GdPt3B2 (P6/mmm)

This crystal was built from GdIr3B2 (P6/mmm) by replacing Ir by Pt.

Structure relaxed by PBEsol in our DFT code. Relaxed separately: the hybrid HSE06 (our DFT code) and LDA+U (VASP; U = 6 eV on Gd f).

Computing times, on virtual CPUs of a shared AMD EPYC server
Method | k-points | One run
PBEsol (our DFT code) | 9×9×13 | 42 s on 1 CPU
LDA+U (VASP) | 9×9×13 | not given
mBEEF (VASP) | 9×9×13 | not given
r2SCAN (our DFT code) | 9×9×13 | 42 s on 1 CPU
HSE06 (our DFT code) | 7×7×11 | 31 s on 12 CPUs
HISS (our DFT code) | 7×7×11 | 31 s on 12 CPUs
One run is the wall time to compute the 6-atom cell from scratch, at fixed geometry with those k-points, plus any analysis of its bands, orbitals and charges, which differs between methods.

A machine-learned potential finds that this structure, once disturbed, distorts and gains at least 53 meV per atom. PBEsol: Without U the 4f levels lie too near the Fermi level. HSE06: An open 4f shell can settle in one of several states, which need not be the lowest. LDA+U: An open 4f shell can settle in one of several states. HSE06 tends to make a metal's bands too wide and its moments too large, so a GGA is often nearer to measurement. Bulk GdPt3B2 was computed with parallel spins. At its relaxed geometry under PBEsol, the lower of two antiparallel starts ends within 15 meV per magnetic atom, so the true order is left open.

data_GdPt3B2
_symmetry_space_group_name_H-M 'P6/mmm'
_symmetry_Int_Tables_number 191
_cell_length_a 5.407
_cell_length_b 5.407
_cell_length_c 3.295
_cell_angle_alpha 90
_cell_angle_beta 90
_cell_angle_gamma 120
loop_
_atom_site_label
_atom_site_fract_x
_atom_site_fract_y
_atom_site_fract_z
B1 0.3333 0.6667 0
Gd1 0 0 0
Pt1 0 0.5 0.5

At 0 K, PBEsol finds it unstable, with imaginary vibration at the zone centre (down to 70i cm⁻¹).

Property | Method and value
Formation energy (eV/atom) | PBEsol gives −0.605, HSE06 gives −0.663
Spin moment per atom (μB) | PBEsol gives 1.22, HSE06 gives 1.23, LDA+U gives 1.24
Volume per atom (Å³) | PBEsol gives 13.91, HSE06 gives 14.05, LDA+U gives 13.74
Bulk modulus (GPa) | PBEsol gives 227, HSE06 gives 225

It has no band gap in PBEsol. It has none in HSE06 or HISS either.